Relaxed structures: WRuN

Films of WRuN with (100) faces were cut to different thicknesses. Each has the bulk's composition, and bare surfaces. Indices refer to the conventional cell of the ordered crystal (P4/nmm). The in-plane lattice was held at the bulk's, and all atoms relaxed.

The (100) surface of WRuN (P4/nmm), 4.2 Å film, relaxed in PBE (Quantum ESPRESSO):
9
Lattice="2.8292 0 0 0 8.7659 0 0 0 15.8292" pbc="T T F"
N 0 3.293 6.322
W 0 5.188 6.635
Ru 0 1.144 6.677
W 1.415 3.056 7.915
N 1.415 6.211 7.915
Ru 1.415 8.177 7.915
Ru 0 1.144 9.152
W 0 5.188 9.194
N 0 3.293 9.507

The (100) surface of WRuN (P4/nmm), 5.7 Å film, relaxed in PBE (Quantum ESPRESSO):
12
Lattice="2.8292 0 0 0 8.7659 0 0 0 17.2438" pbc="T T F"
Ru 0 1.764 6.011
N 0 4.973 6.359
W 1.415 3.655 7.063
Ru 1.415 0.114 7.539
W 0 6.564 7.564
N 0 3.245 8.598
N 1.415 5.521 8.646
W 1.415 2.202 9.68
Ru 0 8.652 9.705
W 0 5.111 10.181
N 1.415 3.793 10.884
Ru 1.415 7.001 11.233

The (100) surface of WRuN (P4/nmm), 7.1 Å film, relaxed in PBE (Quantum ESPRESSO):
15
Lattice="2.8292 0 0 0 8.7659 0 0 0 18.6584" pbc="T T F"
N 0 3.673 6.466
Ru 0 1.117 6.591
W 0 5.834 6.687
Ru 1.415 7.952 7.544
W 1.415 2.933 7.716
N 1.415 5.119 8.096
Ru 0 0.8 9.329
N 0 2.822 9.329
W 0 6.114 9.329
N 1.415 5.119 10.562
W 1.415 2.933 10.942
Ru 1.415 7.952 11.115
W 0 5.834 11.971
Ru 0 1.117 12.067
N 0 3.673 12.192
